Relaxed structures: SrRuAlO6

Films of SrRuAlO6 with (11-20) faces were cut to different thicknesses. Each has the bulk's composition, and bare surfaces. The in-plane lattice was held at the bulk's, and all atoms relaxed.

The (11-20) surface of SrRuAlO6 (P312), 5.0 Å film, spin-polarized, relaxed in PBEsol:
18
Lattice="5.3346 0 0 0 8.6804 0 0 0 17.4391" pbc="T T F"
O 3.109 7.097 5.528
Ru 2.876 7.316 7.159
O 3.019 2.917 7.518
O 1.594 8.641 7.453
O 3.972 0.071 7.635
O 1.703 5.992 7.672
Sr 5.209 3.801 7.981
Al 2.689 1.323 8.125
O 4.081 6.244 8.18
O 1.254 1.904 9.259
Al 2.645 5.663 9.314
Sr 0.125 8.141 9.458
O 3.632 1.652 9.768
O 1.363 4.411 9.804
O 2.316 7.257 9.921
O 3.74 4.301 9.986
Ru 2.459 2.976 10.28
O 2.225 2.757 11.912

The (11-20) surface of SrRuAlO6 (P312), 10.0 Å film, spin-polarized, relaxed in PBEsol:
36
Lattice="5.3346 0 0 0 8.6804 0 0 0 22.4507" pbc="T T F"
O 3.475 6.605 5.843
O 3.79 2.886 6.926
Ru 3.223 7.303 7.334
O 4.354 0.098 7.369
O 1.991 8.677 7.51
Al 3.132 1.49 7.725
Sr 0.216 4.224 7.877
O 1.987 6.122 8.142
O 1.68 2.392 8.529
O 4.249 6.677 8.764
O 3.769 4.101 9.438
Sr 0.371 0.011 9.483
O 3.76 1.577 9.47
Al 2.908 5.719 9.754
Ru 2.564 2.827 10.192
O 1.555 4.357 10.273
O 1.954 7.133 10.59
O 1.466 1.586 11.083
O 3.868 5.926 11.367
O 3.381 2.792 11.861
O 3.78 0.017 12.178
Ru 2.771 7.167 12.259
Al 2.427 1.378 12.696
Sr 4.963 4.352 12.967
O 1.575 5.918 12.981
O 1.566 8.441 13.013
O 1.086 2.337 13.687
O 3.654 6.732 13.922
O 3.347 1.782 14.309
Sr 5.118 8.565 14.574
Al 2.203 5.83 14.726
O 3.344 4.336 14.94
Ru 2.112 2.963 15.116
O 0.981 4.438 15.082
O 1.545 7.226 15.525
O 1.859 2.264 16.608

The (11-20) surface of SrRuAlO6 (P312), 10.0 Å film, spin-polarized, relaxed in r2SCAN (doubtful):
36
Lattice="5.3516 0 0 0 8.6972 0 0 0 22.4507" pbc="T T F"
O 3.388 6.683 5.811
O 3.622 2.765 6.828
Ru 3.144 7.315 7.336
O 4.221 0.112 7.393
O 1.867 8.632 7.577
Al 2.95 1.448 7.82
Sr 0.155 4.227 7.937
O 1.972 6.089 8.097
O 1.562 2.391 8.522
O 4.219 6.671 8.698
O 3.7 4.139 9.404
O 3.675 1.603 9.481
Sr 0.218 0.017 9.685
Al 2.878 5.719 9.77
Ru 2.495 2.853 10.245
O 1.501 4.426 10.289
O 2.01 7.202 10.525
O 1.407 1.634 11.152
O 3.945 5.982 11.299
O 3.342 2.853 11.926
O 3.851 0.077 12.162
Ru 2.856 7.201 12.206
Al 2.474 1.37 12.681
Sr 5.134 4.366 12.766
O 1.676 5.951 12.969
O 1.652 8.488 13.047
O 1.133 2.322 13.753
O 3.789 6.739 13.929
O 3.38 1.74 14.354
Sr 5.197 8.576 14.514
Al 2.402 5.797 14.631
O 3.484 4.284 14.874
Ru 2.208 2.966 15.115
O 1.13 4.46 15.058
O 1.73 7.114 15.623
O 1.964 2.334 16.639
